Relaxed structures: Ba3CoNb2O9

In Ba3CoNb2O9, every Nb atom was replaced by V or Ta. Each began in the structure of Ba3CoNb2O9, and the atoms and the lattice relaxed within its symmetry.

Ba3CoV2O9 (P-3m1), spin-polarized, unstable to distortion according to a learned potential, relaxed in PBEsol (VASP):
{"group": "P-3m1", "cell": {"a": 5.548, "c": 6.8}, "sites": [["Ba", "1a", 0, 0, 0], ["Ba", "2d", "1/3", "2/3", 0.3277], ["Co", "1b", 0, 0, 0.5], ["O", "3e", 0, 0.5, 0], ["O", "6i", 0.1738, 0.3477, 0.6758], ["V", "2d", "1/3", "2/3", 0.8211]]}

Ba3CoTa2O9 (P-3m1), spin-polarized, relaxed in r2SCAN (VASP):
{"group": "P-3m1", "cell": {"a": 5.769, "c": 7.098}, "sites": [["Ba", "1a", 0, 0, 0], ["Ba", "2d", "1/3", "2/3", 0.339], ["Co", "1b", 0, 0, 0.5], ["O", "3e", 0, 0.5, 0], ["O", "6i", 0.1713, 0.3426, 0.6745], ["Ta", "2d", "1/3", "2/3", 0.8238]]}

Ba3CoV2O9 (P-3m1), held on the lattice of Ba3CoNb2O9, spin-polarized, relaxed in r2SCAN (VASP):
{"group": "P-3m1", "cell": {"a": 5.765, "c": 7.081}, "sites": [["Ba", "1a", 0, 0, 0], ["Ba", "2d", "1/3", "2/3", 0.3162], ["Co", "1b", 0, 0, 0.5], ["O", "3e", 0, 0.5, 0], ["O", "6i", 0.1785, 0.3569, 0.6814], ["V", "2d", "1/3", "2/3", 0.8167]]}

Ba3CoV2O9 (P-3m1), held on the lattice of Ba3CoNb2O9, spin-polarized, relaxed in PBEsol (VASP):
{"group": "P-3m1", "cell": {"a": 5.718, "c": 7.023}, "sites": [["Ba", "1a", 0, 0, 0], ["Ba", "2d", "1/3", "2/3", 0.3181], ["Co", "1b", 0, 0, 0.5], ["O", "3e", 0, 0.5, 0], ["O", "6i", 0.1766, 0.3532, 0.6788], ["V", "2d", "1/3", "2/3", 0.8168]]}
